Relaxed structures: Ge7C

Biaxial strain was applied to Ge7C in the (111) plane. Positive strain is tensile. The atoms and the rest of the lattice relaxed, so that the only stress is the imposed one.

Ge7C (P-43m), -1.6% biaxial strain in the (111) plane, relaxed in r2SCAN (VASP):
{"group": "R3m", "cell": {"a": 7.526, "c": 9.431}, "sites": [["C", "3a", 0, 0, 0.999], ["Ge", "3a", 0, 0, 0.2233], ["Ge", "9b", 0.0014, 0.5007, 0.0016], ["Ge", "9b", 0.1824, 0.3648, 0.5909]]}

Ge7C (P-43m), -1.6% biaxial strain in the (111) plane, relaxed in PBEsol (GPAW):
{"group": "R3m", "cell": {"a": 7.532, "c": 9.451}, "sites": [["C", "3a", 0, 0, 0.9986], ["Ge", "3a", 0, 0, 0.2211], ["Ge", "9b", 0.0021, 0.5011, 0.002], ["Ge", "9b", 0.1829, 0.3658, 0.5914]]}

Ge7C (P-43m), -0.8% biaxial strain in the (111) plane, relaxed in r2SCAN (VASP):
{"group": "R3m", "cell": {"a": 7.587, "c": 9.399}, "sites": [["C", "3a", 0, 0, 0.9995], ["Ge", "3a", 0, 0, 0.2246], ["Ge", "9b", 0.0007, 0.5003, 0.0008], ["Ge", "9b", 0.1826, 0.3652, 0.5912]]}

Ge7C (P-43m), -0.8% biaxial strain in the (111) plane, relaxed in PBEsol (GPAW):
{"group": "R3m", "cell": {"a": 7.593, "c": 9.412}, "sites": [["C", "3a", 0, 0, 0.9994], ["Ge", "3a", 0, 0, 0.223], ["Ge", "9b", 0.0009, 0.5005, 0.001], ["Ge", "9b", 0.1833, 0.3666, 0.5916]]}

Ge7C (P-43m), +0.8% biaxial strain in the (111) plane, relaxed in r2SCAN (VASP):
{"group": "R3m", "cell": {"a": 7.71, "c": 9.338}, "sites": [["C", "3a", 0, 0, 0.9995], ["Ge", "3a", 0, 0, 0.7729], ["Ge", "9b", 0.0006, 0.5003, 0.0008], ["Ge", "9b", 0.0326, 0.5163, 0.7417]]}

Ge7C (P-43m), +0.8% biaxial strain in the (111) plane, relaxed in PBEsol (GPAW):
{"group": "R3m", "cell": {"a": 7.715, "c": 9.339}, "sites": [["C", "3a", 0, 0, 0.9995], ["Ge", "3a", 0, 0, 0.774], ["Ge", "9b", 0.0007, 0.5004, 0.0009], ["Ge", "9b", 0.0344, 0.5172, 0.7413]]}

Ge7C (P-43m), +1.6% biaxial strain in the (111) plane, relaxed in r2SCAN (VASP):
{"group": "R3m", "cell": {"a": 7.771, "c": 9.31}, "sites": [["C", "3a", 0, 0, 0.9991], ["Ge", "3a", 0, 0, 0.7718], ["Ge", "9b", 0.0011, 0.5005, 0.0016], ["Ge", "9b", 0.0328, 0.5164, 0.7415]]}

Ge7C (P-43m), +1.6% biaxial strain in the (111) plane, relaxed in PBEsol (GPAW):
{"group": "R3m", "cell": {"a": 7.777, "c": 9.302}, "sites": [["C", "3a", 0, 0, 0.9992], ["Ge", "3a", 0, 0, 0.7728], ["Ge", "9b", 0.0013, 0.5006, 0.0017], ["Ge", "9b", 0.0348, 0.5174, 0.7409]]}

Ge7C (P-43m), +1.6% biaxial strain in the (111) plane, other dimensions held, relaxed in r2SCAN (VASP):
{"group": "R3m", "cell": {"a": 7.771, "c": 9.367}, "sites": [["C", "3a", 0, 0, 0.9994], ["Ge", "3a", 0, 0, 0.7725], ["Ge", "9b", 0.0007, 0.5004, 0.001], ["Ge", "9b", 0.0323, 0.5162, 0.7417]]}

Ge7C (P-43m), +1.6% biaxial strain in the (111) plane, other dimensions held, relaxed in PBEsol (GPAW):
{"group": "R3m", "cell": {"a": 7.777, "c": 9.374}, "sites": [["C", "3a", 0, 0, 0.9995], ["Ge", "3a", 0, 0, 0.7737], ["Ge", "9b", 0.0009, 0.5004, 0.0011], ["Ge", "9b", 0.0344, 0.5172, 0.7411]]}
